Monoclinic Al7P4As2Sb from first principles

This crystal was derived from Ga7P4As2Sb (Cm; itself made from GaP by substitution) by replacing Ga by Al.

How was it computed?
Structure relaxed by PBEsol in the program VASP. Also run on that structure: the hybrid PBE0 (VASP). Relaxed separately: the machine-learned potential SevenNet-l3i5.

Computing times, on virtual CPUs of a shared server
Method | k-points | One run
PBEsol (VASP) | 7×7×2 | not given
r2SCAN (GPAW) | 7×7×2 | 22 min on 8 CPUs
PBE0 (VASP) | 4×4×1 | not given
SevenNet-l3i5 | n/a | 1.1 s on 1 CPU
One run is the wall time to compute the 14-atom cell from scratch, at fixed geometry with those k-points, plus any analysis of its bands, orbitals and charges, which differs between methods.

The formation energy's elemental references include orthorhombic P.

What does the calculation predict?
Property | Method and value
Band gap (eV) | PBEsol gives 0.61, PBE0 gives 2.05
Formation energy (eV/atom) | PBEsol gives −0.444, SevenNet-l3i5 gives −0.511
Volume per atom (Å³) | PBEsol gives 22.24, SevenNet-l3i5 gives 22.71
Bulk modulus (GPa) | SevenNet-l3i5 gives 70

In PBEsol the gap is direct; the valence edge is mainly Sb p; the conduction edge is mainly Al p and P s. Local-orbital PBE+D4 in the program CP2K has no result, as its relaxation didn't settle in 14 steps.

What is known of its stability?
At 0 K, SevenNet-l3i5 finds no imaginary vibration in a supercell of 56 atoms.

Where are the atoms?
data_Al7P4As2Sb
_symmetry_space_group_name_H-M 'Cm'
_symmetry_Int_Tables_number 8
_cell_length_a 13.179
_cell_length_b 3.979
_cell_length_c 11.935
_cell_angle_alpha 90
_cell_angle_beta 95.69
_cell_angle_gamma 90
loop_
_atom_site_label
_atom_site_fract_x
_atom_site_fract_y
_atom_site_fract_z
P1 0.9642 0 0.5996
P2 0.1077 0 0.1925
P3 0.6782 0 0.4685
P4 0.2524 0 0.7394
Al1 0.0016 0 0.0208
Al2 0.5741 0 0.2937
Al3 0.141 0 0.5689
Al4 0.7286 0 0.8456
Al5 0.2782 0 0.1442
Al6 0.8533 0 0.4304
Al7 0.4237 0 0.697
As1 0.3907 0 0.3215
As2 0.8182 0 0.0368
Sb1 0.538 0 0.891